Relaxed structures from a DFT study of C on O's site in TeO2 (P41212)

They can include metastable forms and reference structures, such as a clean host or a free molecule. Learned potentials proposed many of the starting structures, and made any amorphous part.

A periodic cell (1 C, 31 O and 16 Te atoms, charge +3, net moment 1 μB), relaxed in DD-RSH-CAM:
48
Lattice="-9.6885 0 0 0 -9.6885 0 -4.8443 -4.8443 7.7035" pbc="T T T"
Te -4.503 -9.641 0.01
Te -9.416 -4.642 0.024
Te -4.638 -4.644 0.004
O -3.112 -5.964 0.529
O -7.653 -5.907 0.489
O -3.034 -1.166 0.52
O -8.03 -1.142 0.515
O -4.097 -8.446 1.364
O -8.991 -3.562 1.444
O -4.137 -3.552 1.386
C -8.883 -8.04 1.469
Te -6.439 -6.909 1.481
Te -7.48 -2.21 1.929
Te -2.664 -7.001 2.001
Te -2.568 -2.261 1.992
O -9.435 -7.606 2.341
O -11.031 -10.426 2.544
O -6.186 -10.35 2.5
O -11.111 -5.424 2.575
O -6.475 -5.576 2.981
O -3.943 -6.512 3.249
O -3.758 -11.469 3.314
O -8.599 -11.459 3.354
Te -9.897 -9.947 3.923
Te -5.022 -9.872 3.853
Te -10.014 -4.83 3.936
Te -5.044 -4.815 3.906
O -11.409 -8.577 4.404
O -6.472 -8.47 4.396
O -6.532 -3.562 4.394
O -11.375 -3.615 4.482
O -10.269 -6.156 5.177
O -5.548 -10.909 5.308
O -10.406 -10.997 5.362
O -5.346 -5.758 5.565
Te -7.069 -12.205 5.816
Te -11.869 -7.451 5.785
Te -12 -12.166 5.862
Te -7.13 -7.605 5.858
O -13.185 -4.148 6.224
O -8.325 -9.053 6.283
O -13.185 -8.902 6.349
O -8.395 -4.117 6.29
O -5.915 -12.929 7.097
O -10.687 -7.959 7.122
O -5.942 -8.052 7.207
O -10.942 -12.744 7.266
Te -4.785 -4.904 7.276

A periodic cell (1 C, 31 O and 16 Te atoms, charge +2), relaxed in DD-RSH-CAM:
48
Lattice="-9.6885 0 0 0 -9.6885 0 -4.8443 -4.8443 7.7035" pbc="T T T"
Te -4.477 -9.685 0.003
Te -9.469 -9.479 0.007
O -7.577 -5.849 0.278
O -3.131 -5.982 0.523
O -2.99 -1.164 0.496
O -7.934 -1.01 0.63
O -4.062 -8.496 1.344
Te -6.58 -6.965 1.382
O -8.958 -3.491 1.37
O -4.088 -3.493 1.362
C -8.59 -7.987 1.538
Te -2.662 -7.061 1.956
Te -2.553 -2.266 1.966
Te -7.431 -2.185 1.988
O -9.273 -7.647 2.42
O -10.979 -10.383 2.527
O -6.136 -10.35 2.506
O -11.093 -5.463 2.542
O -6.69 -5.681 2.932
O -3.951 -6.607 3.198
O -3.713 -11.433 3.292
O -8.562 -11.435 3.379
Te -4.999 -9.847 3.878
Te -5.212 -5.048 3.939
Te -10.037 -4.851 3.915
Te -9.922 -9.906 3.965
O -11.426 -8.573 4.432
O -6.515 -8.536 4.377
O -11.446 -3.679 4.434
O -6.544 -3.656 4.509
O -10.287 -6.152 5.181
O -10.472 -11.041 5.328
O -5.506 -10.938 5.29
O -5.505 -6.139 5.401
Te -12.074 -12.208 5.792
Te -7.046 -7.478 5.778
Te -11.907 -7.424 5.796
Te -7.051 -12.211 5.877
O -13.333 -4.165 6.213
O -8.377 -9.018 6.275
O -13.27 -8.853 6.272
O -8.389 -4.11 6.307
O -11.05 -12.859 7.197
O -6.003 -8.073 7.205
O -10.774 -7.941 7.162
O -5.946 -12.75 7.27
Te -9.456 -9.455 7.699
Te -14.299 -9.434 7.691

A periodic cell (1 C, 31 O and 16 Te atoms), relaxed in DD-RSH-CAM:
48
Lattice="-9.6885 0 0 0 -9.6885 0 -4.8443 -4.8443 7.7035" pbc="T T T"
Te -9.516 -4.695 0.004
Te -4.669 -4.65 0.002
Te -4.678 -9.553 0.059
O -7.853 -5.866 0.497
O -3.138 -5.926 0.585
O -8.02 -1.125 0.665
O -2.981 -0.95 0.781
O -4.093 -3.433 1.323
C -9.042 -8.31 1.369
O -4.276 -8.314 1.373
O -9.054 -3.561 1.39
Te -2.674 -7.09 1.94
Te -7.283 -6.978 1.884
Te -7.489 -2.334 1.97
Te -2.629 -2.291 1.996
O -9.87 -8.366 2.221
O -10.924 -5.616 2.427
O -6.025 -5.336 2.377
O -6.159 -10.469 2.509
O -3.715 -6.522 3.346
O -8.353 -6.435 3.31
O -8.553 -11.601 3.4
O -3.714 -11.471 3.399
Te -9.832 -5.1 3.827
Te -10.137 -10.176 3.915
Te -5.086 -9.898 3.892
Te -5.015 -4.965 3.875
O -11.604 -8.721 4.374
O -6.611 -8.62 4.381
O -11.437 -3.774 4.354
O -6.611 -3.729 4.397
O -10.363 -6.295 5.129
O -5.628 -6.175 5.13
O -5.581 -11.009 5.283
O -10.491 -11.166 5.519
Te -11.958 -7.513 5.726
Te -11.991 -12.439 5.786
Te -7.126 -12.323 5.787
Te -7.133 -7.514 5.762
O -13.324 -4.462 6.119
O -13.299 -8.983 6.309
O -8.368 -9.024 6.349
O -8.46 -4.165 6.354
O -5.971 -12.932 7.107
O -10.822 -8.017 7.104
O -5.995 -8.015 7.143
O -11.017 -13.11 7.222
Te -4.738 -4.901 7.522

A periodic cell (1 C, 31 O and 16 Te atoms, charge -1, net moment 1 μB), relaxed in DD-RSH-CAM:
48
Lattice="-9.6885 0 0 0 -9.6885 0 -4.8443 -4.8443 7.7035" pbc="T T T"
Te -9.499 -4.744 0.008
Te -4.65 -4.653 0.034
Te -4.706 -9.534 0.061
O -7.892 -5.906 0.496
O -7.946 -1.272 0.511
O -3.135 -5.918 0.593
O -2.99 -0.942 0.751
O -4.061 -3.42 1.335
O -4.282 -8.319 1.379
O -9.027 -3.613 1.396
C -9.042 -8.387 1.457
Te -7.407 -7.114 1.866
Te -2.638 -7.083 1.947
Te -7.46 -2.369 1.934
Te -2.602 -2.253 1.985
O -10.029 -8.403 2.263
O -10.911 -5.601 2.415
O -5.968 -5.33 2.373
O -6.134 -10.46 2.467
O -8.545 -11.56 3.305
O -8.372 -6.443 3.326
O -3.687 -11.433 3.384
O -3.663 -6.504 3.361
Te -9.828 -5.097 3.831
Te -10.144 -10.06 3.881
Te -5.097 -9.886 3.875
Te -5.014 -4.97 3.879
O -11.623 -8.695 4.382
O -6.629 -8.635 4.391
O -11.429 -3.751 4.356
O -6.639 -3.76 4.408
O -10.389 -6.271 5.138
O -5.611 -6.211 5.126
O -5.579 -11.026 5.244
O -10.519 -11.122 5.503
Te -11.98 -12.389 5.774
Te -7.136 -12.331 5.786
Te -11.978 -7.501 5.755
Te -7.106 -7.496 5.772
O -13.305 -4.43 6.175
O -13.288 -9.007 6.316
O -8.504 -4.141 6.341
O -8.359 -9.01 6.378
O -6.016 -12.922 7.123
O -10.822 -8.015 7.102
O -5.976 -8.003 7.147
O -11.029 -13.074 7.234
Te -14.346 -4.855 7.626

A periodic cell (1 C, 31 O and 16 Te atoms, charge -2), relaxed in DD-RSH-CAM:
48
Lattice="-9.6885 0 0 0 -9.6885 0 -4.8443 -4.8443 7.7035" pbc="T T T"
Te -9.574 -9.576 0.011
Te -4.699 -9.505 0.032
O -7.923 -1.277 0.402
O -8.094 -6.116 0.54
O -3.111 -6.006 0.549
O -3.086 -1.155 0.525
O -8.914 -3.643 1.328
O -4.092 -3.543 1.341
O -4.106 -8.445 1.43
C -9.147 -8.597 1.74
Te -7.431 -2.315 1.836
Te -2.608 -2.253 1.923
Te -7.609 -7.253 1.966
Te -2.579 -7.086 1.962
O -6.084 -5.335 2.419
O -6.176 -10.371 2.457
O -10.944 -5.524 2.511
O -11.091 -10.403 2.556
O -8.63 -11.418 3.116
O -3.797 -11.437 3.256
O -3.714 -6.503 3.288
Te -9.653 -9.639 3.443
O -8.49 -6.517 3.453
Te -5.04 -9.884 3.827
Te -5.033 -4.945 3.83
Te -9.845 -4.964 3.889
O -11.379 -8.349 4.26
O -6.613 -8.58 4.372
O -6.626 -3.691 4.444
O -11.322 -3.642 4.424
O -5.576 -6.163 5.13
O -5.556 -10.973 5.227
O -10.397 -6.026 5.304
O -10.3 -10.992 5.506
Te -11.909 -7.408 5.734
Te -7.132 -12.268 5.824
Te -11.716 -12.115 5.801
Te -7.057 -7.433 5.765
O -13.155 -9.079 6.29
O -8.455 -4.098 6.341
O -8.299 -8.989 6.375
O -13.344 -4.131 6.388
O -10.774 -7.994 7.084
O -5.872 -7.971 7.08
O -6.063 -12.811 7.22
O -10.875 -12.926 7.286
Te -14.318 -9.578 7.639
Te -9.486 -9.527 7.67

A periodic cell (1 C, 31 O and 16 Te atoms, charge +1, net moment 1 μB), relaxed in DD-RSH-CAM:
48
Lattice="-9.6885 0 0 0 -9.6885 0 -4.8443 -4.8443 7.7035" pbc="T T T"
Te -4.536 -9.666 0
Te -9.361 -4.667 0.008
Te -9.496 -9.54 0.052
O -7.529 -5.703 0.314
O -3.12 -6.008 0.474
O -3.082 -1.206 0.497
O -7.923 -1.096 0.592
O -4.125 -3.582 1.346
O -4.074 -8.505 1.352
Te -6.477 -6.827 1.434
O -8.95 -3.532 1.395
C -8.655 -7.818 1.475
Te -2.662 -7.059 1.934
Te -2.614 -2.316 1.947
Te -7.43 -2.226 1.986
O -9.301 -7.521 2.4
O -11.046 -10.417 2.511
O -6.157 -10.38 2.53
O -11.156 -5.43 2.543
O -6.632 -5.575 2.981
O -3.954 -6.593 3.165
O -8.594 -11.465 3.347
O -3.764 -11.514 3.288
Te -9.946 -9.914 3.909
Te -5.014 -9.867 3.89
Te -10.062 -4.854 3.902
Te -5.137 -5.003 3.975
O -11.424 -8.554 4.406
O -6.465 -8.548 4.388
O -11.463 -3.692 4.46
O -6.511 -3.663 4.562
O -10.298 -6.147 5.17
O -10.481 -11.025 5.283
O -5.5 -10.948 5.319
O -5.413 -6.17 5.372
Te -12.089 -12.244 5.843
Te -6.981 -7.477 5.799
Te -11.921 -7.429 5.788
Te -7.058 -12.218 5.908
O -8.334 -8.967 6.245
O -13.257 -8.871 6.255
O -13.325 -4.146 6.276
O -8.413 -4.117 6.312
O -10.774 -7.922 7.144
O -10.991 -12.825 7.202
O -5.955 -8.099 7.211
O -5.99 -12.775 7.308
Te -9.46 -9.494 7.619

A periodic cell (1 C, 31 O and 16 Te atoms, charge +3, net moment 1 μB), relaxed in DD-RSH-CAM:
48
Lattice="-9.6885 0 0 0 -9.6885 0 -4.8443 -4.8443 7.7035" pbc="T T T"
Te -9.34 -4.767 0.12
Te -4.657 -4.806 0.078
O -7.968 -6.097 0.447
O -3.078 -6.172 0.512
O -3.301 -1.289 0.547
C -8.11 -8.974 0.805
O -8.617 -9.866 1.498
O -4.089 -8.526 1.494
O -3.999 -3.804 1.508
O -8.992 -3.716 1.585
Te -7.358 -7.175 1.896
Te -2.633 -7.129 2.015
Te -2.613 -2.191 2
O -6.135 -5.1 2.26
Te -7.493 -2.261 2.359
O -11.182 -10.258 2.454
O -6.165 -10.506 2.621
O -11.161 -5.519 2.571
O -8.788 -6.838 3.022
O -3.922 -6.48 3.231
O -3.773 -11.442 3.381
O -8.809 -11.43 3.547
Te -4.87 -4.813 3.519
Te -10.009 -9.779 3.787
Te -9.88 -5.115 3.833
Te -4.999 -9.849 3.914
O -6.8 -3.203 3.953
O -6.681 -8.602 4.276
O -11.543 -8.445 4.393
O -11.286 -3.784 4.571
O -5.863 -5.748 4.954
O -10.61 -10.788 5.244
O -10.286 -6.239 5.244
O -5.536 -10.864 5.364
Te -7.469 -7.663 5.642
Te -7.04 -12.194 5.74
Te -11.744 -12.231 5.861
Te -11.809 -7.438 5.918
O -5.614 -13.178 6.421
O -8.234 -9.22 6.417
O -8.165 -4.184 6.371
O -13.124 -8.924 6.486
O -6.022 -7.566 6.822
Te -5.488 -5.462 6.821
O -10.449 -12.548 7.15
O -10.568 -8.043 7.156
O -12.709 -13.934 7.305
Te -9.438 -14.292 7.669

A periodic cell (32 O and 16 Te atoms), relaxed in HSE06:
48
Lattice="-9.6885 0 0 0 -9.6885 0 -4.8443 -4.8443 7.7035" pbc="T T T"
Te -9.523 -9.511 0.026
Te -4.68 -9.506 0.011
Te -9.53 -4.652 0.009
Te -4.68 -4.668 0.011
O -7.975 -6.004 0.519
O -3.118 -5.997 0.53
O -7.967 -1.152 0.549
O -3.125 -1.151 0.528
O -8.996 -8.413 1.448
O -4.142 -8.416 1.432
O -8.984 -3.574 1.437
O -4.143 -3.573 1.435
Te -2.591 -2.247 1.949
Te -7.435 -7.084 1.95
Te -2.584 -7.088 1.955
Te -7.43 -2.244 1.965
O -10.988 -10.334 2.476
O -6.151 -10.335 2.484
O -10.986 -5.496 2.48
O -6.138 -5.479 2.454
O -3.73 -11.419 3.341
O -3.727 -6.561 3.344
O -8.571 -11.422 3.356
O -8.548 -6.555 3.355
Te -9.854 -9.816 3.869
Te -5.006 -9.821 3.868
Te -9.857 -4.965 3.873
Te -5.014 -4.965 3.851
O -11.422 -8.474 4.376
O -6.58 -8.498 4.393
O -11.432 -3.652 4.391
O -6.585 -3.628 4.361
O -10.385 -10.895 5.296
O -5.515 -10.915 5.295
O -10.371 -6.064 5.294
O -5.541 -6.056 5.274
Te -11.96 -12.248 5.816
Te -7.106 -12.24 5.801
Te -11.948 -7.391 5.805
Te -7.11 -7.393 5.803
O -13.245 -8.971 6.313
O -8.397 -8.98 6.321
O -13.233 -4.134 6.337
O -8.402 -4.125 6.312
O -10.821 -12.769 7.205
O -5.981 -12.79 7.198
O -10.826 -7.936 7.202
O -5.977 -7.918 7.204
